Relaxed structures: Li2SnGeS4

In Li2SnGeS4, one Ge atom in 4 was replaced by Si, Ga or Sb. All runs used one cell of 32 atoms, in which the atoms and the lattice relaxed.

Li2SnGeS4 (Cm), relaxed in r2SCAN:
{"group": "Cm", "cell": {"a": 8.332, "b": 9.195, "c": 5.953, "beta": 130.46}, "sites": [["Ge", "2a", 0.4856, 0, 0.4758], ["Li", "4b", 0.0028, 0.2464, 0.0024], ["S", "2a", 0.1483, 0, 0.0569], ["S", "2a", 0.4689, 0, 0.8358], ["S", "4b", 0.1512, 0.3021, 0.5138], ["Sn", "2a", 0.0548, 0, 0.5359]]}

Li2SnGeS4 (Cm), relaxed in r2SCAN+rVV10:
{"group": "Cm", "cell": {"a": 8.131, "b": 9.181, "c": 5.908, "beta": 130.05}, "sites": [["Ge", "2a", 0.4868, 0, 0.4765], ["Li", "4b", 0.004, 0.2472, 0.0021], ["S", "2a", 0.1443, 0, 0.0591], ["S", "2a", 0.4727, 0, 0.8412], ["S", "4b", 0.1532, 0.301, 0.5114], ["Sn", "2a", 0.0473, 0, 0.5331]]}

Li2SnGeS4 (Cm), relaxed in CAM-B3LYP:
{"group": "Cm", "cell": {"a": 8.59, "b": 9.194, "c": 6.019, "beta": 131.45}, "sites": [["Ge", "2a", 0.485, 0, 0.4766], ["Li", "4b", 0.0002, 0.2454, 0.0017], ["S", "2a", 0.153, 0, 0.0548], ["S", "2a", 0.4675, 0, 0.8311], ["S", "4b", 0.148, 0.3042, 0.5148], ["Sn", "2a", 0.0638, 0, 0.5415]]}

Si substituting for Ge in Li2SnGeS4 (Cm), 1 in 4, relaxed in r2SCAN:
32
Lattice="-0.5373 0 -9.0364 0 -9.1659 0 -8.0498 4.5829 4.4594" pbc="T T T"
Ge -2.51 -4.583 -6.903
S -1.273 -6.396 -6.72
S -1.273 -2.769 -6.72
Sn -2.162 0 -6.648
S -4.04 -4.583 -5.277
Li -8.555 -2.329 -4.554
Li -8.555 2.329 -4.554
Li -4.423 -2.266 -4.521
Li -4.423 2.266 -4.521
S -3.412 0 -4.287
S -7.542 -4.583 -4.248
Si -6.421 -4.583 -2.407
Ge -2.235 0 -2.384
S -0.994 -7.355 -2.198
S -5.236 -6.333 -2.237
S -5.236 -2.833 -2.237
S -0.994 -1.811 -2.198
Sn -1.891 -4.583 -2.116
Sn -6.062 0 -2.149
S -7.9 -4.583 -0.847
S -3.787 0 -0.773
Li -8.287 -2.27 -0.055
Li -8.287 2.27 -0.055
Li -4.172 -6.829 -0.039
Li -4.172 -2.337 -0.039
S -3.151 -4.583 0.229
S -7.303 0 0.2
Ge -6.122 0 2.105
S -4.89 -1.817 2.286
S -4.89 1.817 2.286
Sn -5.794 -4.583 2.402
S -7.664 0 3.723

Si substituting for Ge in Li2SnGeS4 (Cm), 1 in 4, relaxed in PBEsol:
32
Lattice="-0.42 0 -9.1023 0 -9.1257 0 -7.6023 4.5628 4.5697" pbc="T T T"
Ge -2.273 -4.563 -6.926
S -1.042 -6.396 -6.802
S -1.042 -2.73 -6.802
Sn -2.097 0 -6.693
S -3.695 -4.563 -5.209
Li -7.988 -2.304 -4.525
Li -4.107 -2.271 -4.531
Li -7.988 2.304 -4.525
Li -4.107 2.271 -4.531
S -7.153 -4.563 -4.17
S -3.284 0 -4.247
Si -5.984 -4.563 -2.361
Ge -2.064 0 -2.372
S -0.832 -7.294 -2.245
S -4.802 -6.329 -2.25
S -4.802 -2.796 -2.25
S -0.832 -1.832 -2.245
Sn -1.895 -4.563 -2.124
Sn -5.808 0 -2.121
S -7.359 -4.563 -0.715
S -3.51 0 -0.672
Li -3.916 -6.819 -0.011
Li -7.785 -2.277 0.014
Li -3.916 -2.307 -0.011
Li -7.785 2.277 0.014
S -3.083 -4.563 0.306
S -6.982 0 0.314
Ge -5.753 0 2.187
S -4.522 -1.835 2.308
S -4.522 1.835 2.308
Sn -5.583 -4.563 2.462
S -7.19 0 3.893

Si substituting for Ge in Li2SnGeS4 (Cm), 1 in 4, relaxed in r2SCAN+rVV10:
32
Lattice="-0.4921 0 -9.0262 0 -9.1525 0 -7.8727 4.5763 4.4841" pbc="T T T"
Ge -2.418 -4.576 -6.884
S -1.193 -6.398 -6.721
S -1.193 -2.755 -6.721
Sn -2.135 0 -6.646
S -3.912 -4.576 -5.233
Li -8.323 -2.318 -4.522
Li -4.29 -2.27 -4.504
Li -8.323 2.318 -4.522
Li -4.29 2.27 -4.504
S -3.356 0 -4.26
S -7.385 -4.576 -4.207
Si -6.249 -4.576 -2.379
Ge -2.167 0 -2.37
S -0.938 -7.334 -2.204
S -5.074 -6.334 -2.229
S -5.074 -2.818 -2.229
S -0.938 -1.819 -2.204
Sn -1.89 -4.576 -2.117
Sn -5.958 0 -2.137
S -7.694 -4.576 -0.793
S -3.683 0 -0.734
Li -4.062 -6.828 -0.025
Li -8.08 -2.274 -0.026
Li -4.062 -2.325 -0.025
Li -8.08 2.274 -0.026
S -7.171 0 0.237
S -3.119 -4.576 0.252
Ge -5.977 0 2.128
S -4.756 -1.825 2.289
S -4.756 1.825 2.289
Sn -5.71 -4.576 2.407
S -7.483 0 3.771

Si substituting for Ge in Li2SnGeS4 (Cm), 1 in 4, relaxed in HSE06:
32
Lattice="-0.5355 0 -9.0486 0 -9.1434 0 -8.0306 4.5717 4.4659" pbc="T T T"
Ge -2.502 -4.572 -6.912
S -1.257 -6.379 -6.735
S -1.257 -2.765 -6.735
Sn -2.153 0 -6.65
S -4.025 -4.572 -5.282
Li -8.543 -2.323 -4.562
Li -8.543 2.323 -4.562
Li -4.422 -2.261 -4.531
Li -4.422 2.261 -4.531
S -3.408 0 -4.283
S -7.529 -4.572 -4.244
Si -6.403 -4.572 -2.411
Ge -2.23 0 -2.386
S -0.982 -7.339 -2.207
S -5.216 -6.318 -2.246
S -5.216 -2.826 -2.246
S -0.982 -1.805 -2.207
Sn -1.887 -4.572 -2.111
Sn -6.052 0 -2.145
S -7.874 -4.572 -0.846
S -3.776 0 -0.774
Li -8.276 -2.265 -0.057
Li -8.276 2.265 -0.057
Li -4.172 -6.811 -0.041
Li -4.172 -2.332 -0.041
S -3.148 -4.572 0.239
S -7.291 0 0.211
Ge -6.106 0 2.108
S -4.869 -1.811 2.282
S -4.869 1.811 2.282
Sn -5.78 -4.572 2.413
S -7.641 0 3.729

Si substituting for Ge in Li2SnGeS4 (Cm), 1 in 4, relaxed in CAM-B3LYP:
32
Lattice="-0.553 0 -9.0023 0 -9.1672 0 -8.2891 4.5836 4.4428" pbc="T T T"
Ge -2.593 -4.584 -6.873
S -1.342 -6.379 -6.692
S -1.342 -2.788 -6.692
Sn -2.17 0 -6.596
S -4.153 -4.584 -5.277
Li -8.828 -2.336 -4.539
Li -4.573 -2.261 -4.509
Li -8.828 2.336 -4.539
Li -4.573 2.261 -4.509
S -3.467 0 -4.279
S -7.723 -4.584 -4.24
Si -6.618 -4.584 -2.395
Ge -2.309 0 -2.372
S -1.054 -7.374 -2.187
S -5.424 -6.32 -2.224
S -5.424 -2.847 -2.224
S -1.054 -1.793 -2.187
Sn -1.892 -4.584 -2.083
Sn -6.188 0 -2.114
S -8.126 -4.584 -0.861
S -3.892 0 -0.79
Li -8.55 -2.262 -0.06
Li -8.55 2.262 -0.06
Li -4.312 -6.818 -0.041
Li -4.312 -2.349 -0.041
S -3.198 -4.584 0.219
S -7.474 0 0.191
Ge -6.312 0 2.101
S -5.067 -1.799 2.28
S -5.067 1.799 2.28
Sn -5.915 -4.584 2.421
S -7.884 0 3.689

Ga substituting for Ge in Li2SnGeS4 (Cm), 1 in 4, relaxed in r2SCAN:
32
Lattice="-0.5377 0 -9.0548 0 -9.0918 0 -8.18 4.5459 4.4743" pbc="T T T"
Ge -2.584 -4.546 -6.921
S -1.322 -6.344 -6.754
S -1.322 -2.748 -6.754
Sn -2.128 0 -6.58
S -4.13 -4.546 -5.312
Li -4.51 -2.239 -4.532
Li -4.51 2.239 -4.532
S -7.72 -4.546 -4.368
S -3.484 0 -4.271
Ga -6.542 -4.546 -2.422
Ge -2.249 0 -2.401
S -1.028 -7.266 -2.242
S -5.233 -2.692 -2.236
S -1.028 -1.825 -2.242
S -5.233 2.692 -2.236
Sn -1.936 -4.546 -2.1
Sn -5.904 0 -2.012
S -8.102 -4.546 -0.768
S -3.687 0 -0.666
Li -8.436 -2.246 -0.074
Li -8.436 2.246 -0.074
Li -0.004 -6.877 -0.006
Li -4.229 -6.769 -0.012
Li -4.229 -2.323 -0.012
Li -0.004 -2.214 -0.006
S -3.198 -4.546 0.207
S -7.377 0 0.166
Ge -6.247 0 2.111
S -5.009 -1.808 2.295
S -5.009 1.808 2.295
Sn -5.94 -4.546 2.415
S -7.798 0 3.72

Ga substituting for Ge in Li2SnGeS4 (Cm), 1 in 4, relaxed in PBEsol:
32
Lattice="-0.4003 0 -9.1099 0 -9.0603 0 -7.7124 4.5301 4.5979" pbc="T T T"
Ge -2.308 -4.53 -6.927
S -1.06 -6.354 -6.823
S -1.06 -2.707 -6.823
Sn -1.967 0 -6.608
S -3.742 -4.53 -5.22
Li -4.168 -2.244 -4.53
Li -4.168 2.244 -4.53
S -3.313 0 -4.259
S -7.297 -4.53 -4.249
Ga -6.028 -4.53 -2.353
Ge -2.064 0 -2.393
S -0.874 -7.198 -2.286
S -0.874 -1.862 -2.286
S -4.728 -6.377 -2.229
S -4.728 -2.683 -2.229
Sn -2.034 -4.53 -2.099
Sn -5.627 0 -2.031
S -7.482 -4.53 -0.602
S -3.404 0 -0.587
Li -3.971 -6.784 0.04
Li -0.014 -6.823 -0.022
Li -3.971 -2.277 0.04
Li -7.891 -2.247 0.021
Li -0.014 -2.237 -0.022
Li -7.891 2.247 0.021
S -3.143 -4.53 0.313
S -7.022 0 0.263
Ge -5.894 0 2.203
S -4.669 -1.841 2.338
S -4.669 1.841 2.338
Sn -5.725 -4.53 2.518
S -7.342 0 3.893

Ga substituting for Ge in Li2SnGeS4 (Cm), 1 in 4, relaxed in r2SCAN+rVV10:
32
Lattice="-0.4741 0 -9.0406 0 -9.0899 0 -7.9727 4.5449 4.5125" pbc="T T T"
Ge -2.462 -4.545 -6.894
S -1.214 -6.355 -6.752
S -1.214 -2.735 -6.752
Sn -2.057 0 -6.567
S -3.96 -4.545 -5.248
Li -4.347 -2.246 -4.506
Li -4.347 2.246 -4.506
S -7.527 -4.545 -4.304
S -3.405 0 -4.251
Ga -6.316 -4.545 -2.378
Ge -2.171 0 -2.383
S -0.968 -7.249 -2.248
S -5.034 -2.684 -2.22
S -0.968 -1.841 -2.248
S -5.034 2.684 -2.22
Sn -1.944 -4.545 -2.09
Sn -5.796 0 -2.016
S -7.835 -4.545 -0.69
S -3.574 0 -0.632
Li -4.105 -6.784 0.008
Li -8.184 -2.252 -0.027
Li -4.105 -2.306 0.008
Li -8.184 2.252 -0.027
S -3.164 -4.545 0.243
S -7.223 0 0.214
Ge -6.083 0 2.145
S -4.861 -1.823 2.305
S -4.861 1.823 2.305
Sn -5.837 -4.545 2.447
S -7.586 0 3.79
Li -7.967 -2.317 4.504
Li -7.967 2.317 4.504

Ga substituting for Ge in Li2SnGeS4 (Cm), 1 in 4, relaxed in HSE06:
32
Lattice="-0.582 0 -9.0268 0 -9.047 0 -8.2702 4.5235 4.4258" pbc="T T T"
Ge -2.661 -4.524 -6.912
S -1.392 -6.309 -6.731
S -1.392 -2.738 -6.731
Sn -2.207 0 -6.578
S -4.24 -4.524 -5.335
Li -0.296 -6.749 -4.553
Li -0.296 -2.298 -4.553
Li -4.599 -2.228 -4.541
Li -4.599 2.228 -4.541
S -7.84 -4.524 -4.394
S -3.542 0 -4.234
Ga -6.697 -4.524 -2.437
Ge -2.262 0 -2.399
S -1.031 -7.236 -2.236
S -5.356 -2.666 -2.241
S -1.031 -1.811 -2.236
S -5.356 2.666 -2.241
Sn -1.92 -4.524 -2.121
Sn -5.872 0 -1.971
S -8.266 -4.524 -0.807
S -3.687 0 -0.646
Li -0.013 -6.844 0
Li -4.273 -6.717 -0.019
Li -4.273 -2.33 -0.019
Li -0.013 -2.203 0
S -7.43 0 0.116
S -3.208 -4.524 0.175
Ge -6.312 0 2.074
S -5.067 -1.796 2.273
S -5.067 1.796 2.273
Sn -6.01 -4.524 2.36
S -7.893 0 3.651

Sb substituting for Ge in Li2SnGeS4 (Cm), 1 in 4, spin-polarized, relaxed in r2SCAN (doubtful):
32
Lattice="-0.6899 0 -9.0807 0 -9.3119 0 -8.1029 4.656 4.3574" pbc="T T T"
Ge -2.707 -4.656 -6.935
S -1.485 -6.488 -6.74
S -1.485 -2.824 -6.74
Sn -2.279 0 -6.677
S -4.341 -4.656 -5.381
S -8.037 -4.656 -4.688
Li -4.487 -2.259 -4.619
Li -4.487 2.259 -4.619
S -3.502 0 -4.331
Sb -6.411 -4.656 -2.701
Ge -2.279 0 -2.441
S -1.087 -7.456 -2.307
S -1.087 -1.856 -2.307
Sn -1.948 -4.656 -2.152
S -5.102 -2.655 -2.198
Sn -6.019 0 -2.18
S -5.102 2.655 -2.198
S -8.108 -4.656 -0.947
S -3.754 0 -0.753
Li -8.418 -2.261 -0.224
Li -8.418 2.261 -0.224
Li -0.108 -6.993 -0.052
Li -0.108 -2.319 -0.052
Li -4.115 -6.983 0.045
Li -4.115 -2.329 0.045
S -7.362 0 0.117
S -3.165 -4.656 0.216
Ge -6.219 0 2.052
Sn -5.908 -4.656 2.215
S -5.011 -1.834 2.298
S -5.011 1.834 2.298
S -7.82 0 3.617

Sb substituting for Ge in Li2SnGeS4 (Cm), 1 in 4, spin-polarized, relaxed in PBEsol:
32
Lattice="-0.5572 0 -9.0945 0 -9.3139 0 -7.6467 4.6569 4.4477" pbc="T T T"
Ge -2.479 -4.657 -6.919
S -1.277 -6.519 -6.772
S -1.277 -2.795 -6.772
Sn -2.218 0 -6.707
S -4.011 -4.657 -5.266
Li -4.117 -7.032 -4.596
Li -4.117 -2.282 -4.596
S -7.631 -4.657 -4.522
S -3.348 0 -4.273
Sb -5.964 -4.657 -2.64
Ge -2.085 0 -2.413
S -0.885 -7.445 -2.327
S -0.885 -1.869 -2.327
Sn -1.871 -4.657 -2.154
S -4.727 -2.572 -2.215
Sn -5.759 0 -2.15
S -4.727 2.572 -2.215
S -7.578 -4.657 -0.814
S -3.468 0 -0.651
Li -7.856 -2.295 -0.161
Li -7.856 2.295 -0.161
Li -0.084 -6.97 -0.032
Li -0.084 -2.344 -0.032
Li -3.852 -6.991 0.051
Li -3.852 -2.323 0.051
S -7.041 0 0.232
S -3.104 -4.657 0.264
Ge -5.823 0 2.12
Sn -5.725 -4.657 2.284
S -4.642 -1.865 2.308
S -4.642 1.865 2.308
S -7.324 0 3.784

Sb substituting for Ge in Li2SnGeS4 (Cm), 1 in 4, spin-polarized, relaxed in r2SCAN+rVV10:
32
Lattice="-0.642 0 -9.0453 0 -9.312 0 -7.9137 4.656 4.3688" pbc="T T T"
Ge -2.614 -4.656 -6.898
S -1.407 -6.499 -6.718
S -1.407 -2.813 -6.718
Sn -2.256 0 -6.669
S -4.214 -4.656 -5.316
Li -4.331 -7.04 -4.58
S -7.882 -4.656 -4.619
Li -4.331 -2.272 -4.58
S -3.438 0 -4.296
Sb -6.231 -4.656 -2.681
Ge -2.201 0 -2.422
S -1.019 -7.448 -2.309
S -1.019 -1.864 -2.309
Sn -1.925 -4.656 -2.158
S -4.961 -2.63 -2.178
Sn -5.916 0 -2.176
S -4.961 2.63 -2.178
S -7.896 -4.656 -0.909
S -3.647 0 -0.717
Li -8.171 -2.277 -0.205
Li -8.171 2.277 -0.205
Li -0.094 -6.98 -0.046
Li -0.094 -2.332 -0.046
Li -3.996 -6.989 0.059
Li -3.996 -2.323 0.059
S -3.132 -4.656 0.23
S -7.22 0 0.152
Ge -6.057 0 2.07
Sn -5.827 -4.656 2.22
S -4.869 -1.846 2.303
S -4.869 1.846 2.303
S -7.628 0 3.658

Sb substituting for Ge in Li2SnGeS4 (Cm), 1 in 4, spin-polarized, relaxed in HSE06:
32
Lattice="-0.7061 0 -9.0963 0 -9.2757 0 -8.0977 4.6379 4.3499" pbc="T T T"
Ge -2.727 -4.638 -6.948
S -1.493 -6.459 -6.757
S -1.493 -2.817 -6.757
Sn -2.273 0 -6.691
S -4.359 -4.638 -5.397
S -8.056 -4.638 -4.696
Li -4.508 -2.247 -4.639
Li -4.508 2.247 -4.639
S -3.503 0 -4.337
Sb -6.411 -4.638 -2.722
Ge -2.281 0 -2.452
S -1.08 -7.43 -2.318
S -1.08 -1.846 -2.318
S -5.085 -2.665 -2.215
Sn -6.003 0 -2.181
S -5.085 2.665 -2.215
Sn -1.954 -4.638 -2.148
S -8.098 -4.638 -0.973
S -3.752 0 -0.764
Li -8.439 -2.248 -0.243
Li -8.439 2.248 -0.243
Li -0.123 -6.966 -0.057
Li -0.123 -2.31 -0.057
Li -4.132 -6.954 0.04
Li -4.132 -2.321 0.04
S -7.361 0 0.112
S -3.168 -4.638 0.225
Ge -6.222 0 2.044
Sn -5.912 -4.638 2.22
S -5.006 -1.826 2.289
S -5.006 1.826 2.289
S -7.82 0 3.608

Sb substituting for Ge in Li2SnGeS4 (Cm), 1 in 4, spin-polarized, relaxed in CAM-B3LYP:
32
Lattice="-0.7196 0 -9.0981 0 -9.2741 0 -8.3697 4.637 4.3594" pbc="T T T"
Ge -2.792 -4.637 -6.944
S -1.543 -6.443 -6.757
S -1.543 -2.831 -6.757
Sn -2.291 0 -6.648
S -4.45 -4.637 -5.427
S -8.238 -4.637 -4.758
Li -0.391 -6.867 -4.579
Li -0.391 -2.407 -4.579
Li -4.686 -2.241 -4.638
Li -4.686 2.241 -4.638
S -3.585 0 -4.352
Sb -6.651 -4.637 -2.672
Ge -2.386 0 -2.451
S -1.179 -7.441 -2.313
S -1.179 -1.833 -2.313
S -5.278 -2.712 -2.19
S -5.278 2.712 -2.19
Sn -1.982 -4.637 -2.113
Sn -6.171 0 -2.141
S -8.368 -4.637 -0.949
S -3.889 0 -0.791
Li -0.121 -6.986 -0.083
Li -0.121 -2.288 -0.083
Li -4.277 -6.949 0.045
Li -4.277 -2.325 0.045
S -7.556 0 0.107
S -3.207 -4.637 0.224
Ge -6.436 0 2.051
Sn -6.029 -4.637 2.232
S -5.196 -1.804 2.291
S -5.196 1.804 2.291
S -8.064 0 3.584
